Relaxed structures: NbZn2Ga

One point defect at a time was put into NbZn2Ga: Ga vacancy; Zn-on-Nb antisite; Ga-on-Nb antisite. The perfect cell has 32 atoms. Its lattice was held, and the atoms relaxed.

A neutral Ga vacancy in NbZn2Ga (P4/mmm), 32-atom cell, relaxed in r2SCAN:
{"group": "I4/mmm", "cell": {"a": 10.957, "c": 7.98}, "sites": [["Ga", "2b", 0, 0, 0.5], ["Ga", "4c", 0, 0.5, 0], ["Ga", "8h", 0.2488, 0.2488, 0], ["Nb", "8i", 0, 0.2552, 0], ["Nb", "8j", 0, 0.2483, 0.5], ["Zn", "16k", 0.1259, 0.3741, 0.25], ["Zn", "16m", 0.1208, 0.1208, 0.2405]]}

A neutral Ga vacancy in NbZn2Ga (P4/mmm), 32-atom cell, relaxed in PBEsol:
{"group": "I4/mmm", "cell": {"a": 10.892, "c": 7.934}, "sites": [["Ga", "2b", 0, 0, 0.5], ["Ga", "4c", 0, 0.5, 0], ["Ga", "8h", 0.249, 0.249, 0], ["Nb", "8i", 0, 0.2548, 0], ["Nb", "8j", 0, 0.2483, 0.5], ["Zn", "16k", 0.126, 0.374, 0.25], ["Zn", "16m", 0.1207, 0.1207, 0.2406]]}

A neutral Ga vacancy in NbZn2Ga (P4/mmm), 32-atom cell, relaxed in r2SCAN+SOC:
{"group": "I4/mmm", "cell": {"a": 10.955, "c": 7.982}, "sites": [["Ga", "2b", 0, 0, 0.5], ["Ga", "4c", 0, 0.5, 0], ["Ga", "8h", 0.2487, 0.2487, 0], ["Nb", "8i", 0, 0.2551, 0], ["Nb", "8j", 0, 0.2482, 0.5], ["Zn", "16k", 0.1259, 0.3741, 0.25], ["Zn", "16m", 0.1208, 0.1208, 0.2405]]}

A neutral Zn-on-Nb antisite in NbZn2Ga (P4/mmm), 32-atom cell, relaxed in r2SCAN:
{"group": "I4/mmm", "cell": {"a": 10.957, "c": 7.98}, "sites": [["Ga", "8i", 0, 0.2507, 0], ["Ga", "8j", 0, 0.2492, 0.5], ["Nb", "2b", 0, 0, 0.5], ["Nb", "4c", 0, 0.5, 0], ["Nb", "8h", 0.25, 0.25, 0.5], ["Zn", "2a", 0, 0, 0], ["Zn", "16k", 0.1252, 0.3748, 0.25], ["Zn", "16m", 0.1243, 0.1243, 0.2458]]}

A neutral Zn-on-Nb antisite in NbZn2Ga (P4/mmm), 32-atom cell, relaxed in PBEsol:
{"group": "I4/mmm", "cell": {"a": 10.892, "c": 7.934}, "sites": [["Ga", "8i", 0, 0.2504, 0], ["Ga", "8j", 0, 0.2492, 0.5], ["Nb", "2b", 0, 0, 0.5], ["Nb", "4c", 0, 0.5, 0], ["Nb", "8h", 0.2497, 0.2497, 0.5], ["Zn", "2a", 0, 0, 0], ["Zn", "16k", 0.1252, 0.3748, 0.25], ["Zn", "16m", 0.1243, 0.1243, 0.2455]]}

A neutral Zn-on-Nb antisite in NbZn2Ga (P4/mmm), 32-atom cell, relaxed in r2SCAN+SOC:
{"group": "I4/mmm", "cell": {"a": 10.955, "c": 7.982}, "sites": [["Ga", "8i", 0, 0.2507, 0], ["Ga", "8j", 0, 0.2492, 0.5], ["Nb", "2b", 0, 0, 0.5], ["Nb", "4c", 0, 0.5, 0], ["Nb", "8h", 0.2499, 0.2499, 0], ["Zn", "2a", 0, 0, 0], ["Zn", "16k", 0.1252, 0.3748, 0.25], ["Zn", "16m", 0.1244, 0.1244, 0.246]]}

A neutral Ga-on-Nb antisite in NbZn2Ga (P4/mmm), 32-atom cell, relaxed in r2SCAN:
{"group": "I4/mmm", "cell": {"a": 10.957, "c": 7.98}, "sites": [["Ga", "2a", 0, 0, 0], ["Ga", "8i", 0, 0.2516, 0], ["Ga", "8j", 0, 0.2493, 0.5], ["Nb", "2b", 0, 0, 0.5], ["Nb", "4c", 0, 0.5, 0], ["Nb", "8h", 0.2495, 0.2495, 0], ["Zn", "16k", 0.1252, 0.3748, 0.25], ["Zn", "16m", 0.1251, 0.1251, 0.2474]]}

A neutral Ga-on-Nb antisite in NbZn2Ga (P4/mmm), 32-atom cell, relaxed in PBEsol:
{"group": "I4/mmm", "cell": {"a": 10.892, "c": 7.934}, "sites": [["Ga", "2a", 0, 0, 0], ["Ga", "8i", 0, 0.2514, 0], ["Ga", "8j", 0, 0.2494, 0.5], ["Nb", "2b", 0, 0, 0.5], ["Nb", "4c", 0, 0.5, 0], ["Nb", "8h", 0.2496, 0.2496, 0], ["Zn", "16k", 0.1252, 0.3748, 0.25], ["Zn", "16m", 0.1251, 0.1251, 0.2474]]}

A neutral Ga-on-Nb antisite in NbZn2Ga (P4/mmm), 32-atom cell, relaxed in r2SCAN+SOC:
{"group": "I4/mmm", "cell": {"a": 10.955, "c": 7.982}, "sites": [["Ga", "2a", 0, 0, 0], ["Ga", "8i", 0, 0.2515, 0], ["Ga", "8j", 0, 0.2493, 0.5], ["Nb", "2b", 0, 0, 0.5], ["Nb", "4c", 0, 0.5, 0], ["Nb", "8h", 0.2494, 0.2494, 0], ["Zn", "16k", 0.1252, 0.3748, 0.25], ["Zn", "16m", 0.1251, 0.1251, 0.2475]]}
